Relaxed structures: PtAl

Films of PtAl were cut with (110) or (101) faces. Each has the bulk's composition, and bare surfaces. The in-plane lattice was held at the bulk's, and all atoms relaxed.

The (101) surface of PtAl (P4/mmm), 12.8 Å film, relaxed in PBE (Quantum ESPRESSO):
12
Lattice="3.2231 0 0 0 4.2957 0 0 0 23.6549" pbc="T T F"
Al 0 2.795 6.436
Pt 1.612 0.636 6.627
Al 0 0.671 8.579
Pt 1.612 2.804 8.697
Pt 1.612 0.765 10.722
Al 0 2.953 10.777
Al 0 1.09 12.878
Pt 1.612 3.278 12.933
Pt 1.612 1.239 14.957
Al 0 3.372 15.076
Pt 1.612 3.407 17.028
Al 0 1.248 17.219
